Monoclinic Sr2CaMgCd2Sb2As2 from first principles

Sr2CaMgCd2Sb2As2 was modelled from BaCaCdPAs (Cmc21) by replacing 50% of the Ca by Mg in an ordered pattern, then replacing P by Sb, then replacing Ba by Sr.

How was it computed?
HSE06: hybrid DFT (VASP), gave the structure
r2SCAN: meta-GGA DFT (VASP), relaxed for itself
MACE-MPA-0: machine-learned potential, relaxed for itself

Computing times, on virtual CPUs of a shared Intel Xeon server
Method | k-points | One run
HSE06 (VASP) | 3×2×3 | 5.7 min on 8 CPUs
r2SCAN (VASP) | 5×4×5 | 4.6 min on 2 CPUs
Hartree-Fock (VASP) | 3×2×3 | 3.9 min on 12 CPUs
MACE-MPA-0 | n/a | under 1 s on 1 CPU
One run is the wall time to compute the 10-atom cell from scratch, at fixed geometry with those k-points, plus any analysis of its bands, orbitals and charges, which differs between methods. Semilocal runs correct the energies, forces and stresses of HSE06 (VASP) for a coarse k-mesh, and a single run's time leaves them out.

Spin-orbit coupling is left out of the properties listed below, though the crystal holds Sb. The HSE06 k-mesh is coarse, which can put its gap about 0.1 eV off.

What does the calculation predict?
Property | HSE06 | r2SCAN | MACE-MPA-0
Band gap (eV) | 0.89 | 0.70 | n/a
Formation energy (eV/atom) | −0.881 | −0.932 | −0.771
Volume per atom (Å³) | 27.93 | 27.96 | 28.16
Bulk modulus (GPa) | n/a | n/a | 40
Harmonic-mean electron mass (m_e) | n/a | 0.368 | n/a
Harmonic-mean hole mass (m_e) | n/a | 0.20 | n/a

In HSE06 the gap is indirect; the valence edge is mainly Sb p. Hartree-Fock typically makes a semiconductor's gap 5.9 eV too wide. Hartree-Fock in the program VASP disagrees on the band gap, giving 5.63 eV. PBEsol in the program VASP disagrees on the band gap, giving 0.30 eV.

What is known of its stability?
At 0 K, MACE-MPA-0 finds no imaginary vibration in a supercell of 80 atoms.

Where are the atoms?
The crystal is monoclinic (Cm). Its primitive cell in extended XYZ format, in Å:
10
Lattice="4.4525 0 0 0 0.0299 6.9871 2.2262 -8.9793 -0.0345" pbc="T T T"
Sb 2.226 -5.91 0.154
Sb 4.453 -3.167 3.655
Mg 2.226 -8.494 5.809
Ca 4.452 -0.366 2.277
As 2.226 -0.954 0.215
As 4.452 -7.975 3.848
Cd 2.226 -1.702 4.579
Cd 4.452 -7.232 1.17
Sr 2.226 -5.617 3.714
Sr 4.452 -3.371 0.132